Relaxed structures: HfTi2Te6

In HfTi2Te6, every Hf atom was replaced by Zr or Sn. Each began in the structure of HfTi2Te6, and the atoms and the lattice relaxed within its symmetry.

HfTi2Te6 (P-31m), relaxed in vdW-DF3-opt1 (Quantum ESPRESSO):
{"group": "P-31m", "cell": {"a": 6.594, "c": 6.506}, "sites": [["Hf", "1a", 0, 0, 0], ["Te", "6k", 0, 0.3418, 0.2659], ["Ti", "2c", "1/3", "2/3", 0]]}

HfTi2Te6 (P-31m), relaxed in LDA (VASP):
{"group": "P-31m", "cell": {"a": 6.476, "c": 6.37}, "sites": [["Hf", "1a", 0, 0, 0], ["Te", "6k", 0, 0.342, 0.2709], ["Ti", "2c", "1/3", "2/3", 0]]}

HfTi2Te6 (P-31m), relaxed in rev-vdW-DF2 (CP2K):
{"group": "P-31m", "cell": {"a": 6.697, "c": 6.688}, "sites": [["Hf", "1a", 0, 0, 0], ["Te", "6k", 0, 0.3418, 0.258], ["Ti", "2c", "1/3", "2/3", 0]]}

ZrTi2Te6 (P-31m), relaxed in r2SCAN+D3(BJ) (our DFT code):
{"group": "P-31m", "cell": {"a": 6.68, "c": 6.596}, "sites": [["Te", "6k", 0, 0.3445, 0.2598], ["Ti", "2c", "1/3", "2/3", 0], ["Zr", "1a", 0, 0, 0]]}

ZrTi2Te6 (P-31m), relaxed in r2SCAN+rVV10 (our DFT code):
{"group": "P-31m", "cell": {"a": 6.692, "c": 6.617}, "sites": [["Te", "6k", 0, 0.3445, 0.2591], ["Ti", "2c", "1/3", "2/3", 0], ["Zr", "1a", 0, 0, 0]]}

ZrTi2Te6 (P-31m), relaxed in HSE06+D3(BJ) (our DFT code):
{"group": "P-31m", "cell": {"a": 6.507, "c": 6.31}, "sites": [["Te", "6k", 0, 0.3445, 0.2727], ["Ti", "2c", "1/3", "2/3", 0], ["Zr", "1a", 0, 0, 0]]}

ZrTi2Te6 (P-31m), relaxed in rev-vdW-DF2 (CP2K):
{"group": "P-31m", "cell": {"a": 6.704, "c": 6.679}, "sites": [["Te", "6k", 0, 0.3445, 0.2597], ["Ti", "2c", "1/3", "2/3", 0], ["Zr", "1a", 0, 0, 0]]}

SnTi2Te6 (P-31m), relaxed in rVV10 (our DFT code):
{"group": "P-31m", "cell": {"a": 6.989, "c": 6.468}, "sites": [["Sn", "1a", 0, 0, 0], ["Te", "6k", 0, 0.3634, 0.2649], ["Ti", "2c", "1/3", "2/3", 0]]}

SnTi2Te6 (P-31m), relaxed in vdW-DF3-opt1 (Quantum ESPRESSO):
{"group": "P-31m", "cell": {"a": 6.831, "c": 6.323}, "sites": [["Sn", "1a", 0, 0, 0], ["Te", "6k", 0, 0.3621, 0.2696], ["Ti", "2c", "1/3", "2/3", 0]]}

SnTi2Te6 (P-31m), relaxed in LDA (VASP):
{"group": "P-31m", "cell": {"a": 6.731, "c": 6.198}, "sites": [["Sn", "1a", 0, 0, 0], ["Te", "6k", 0, 0.3626, 0.2734], ["Ti", "2c", "1/3", "2/3", 0]]}

SnTi2Te6 (P-31m), relaxed in r2SCAN+rVV10 (our DFT code):
{"group": "P-31m", "cell": {"a": 6.86, "c": 6.473}, "sites": [["Sn", "1a", 0, 0, 0], ["Te", "6k", 0, 0.3569, 0.2605], ["Ti", "2c", "1/3", "2/3", 0]]}

SnTi2Te6 (P-31m), relaxed in HSE06+D3(BJ) (our DFT code):
{"group": "P-31m", "cell": {"a": 6.701, "c": 6.187}, "sites": [["Sn", "1a", 0, 0, 0], ["Te", "6k", 0, 0.3566, 0.2724], ["Ti", "2c", "1/3", "2/3", 0]]}

SnTi2Te6 (P-31m), relaxed in rev-vdW-DF2 (CP2K):
{"group": "P-31m", "cell": {"a": 6.953, "c": 6.501}, "sites": [["Sn", "1a", 0, 0, 0], ["Te", "6k", 0, 0.3651, 0.2619], ["Ti", "2c", "1/3", "2/3", 0]]}
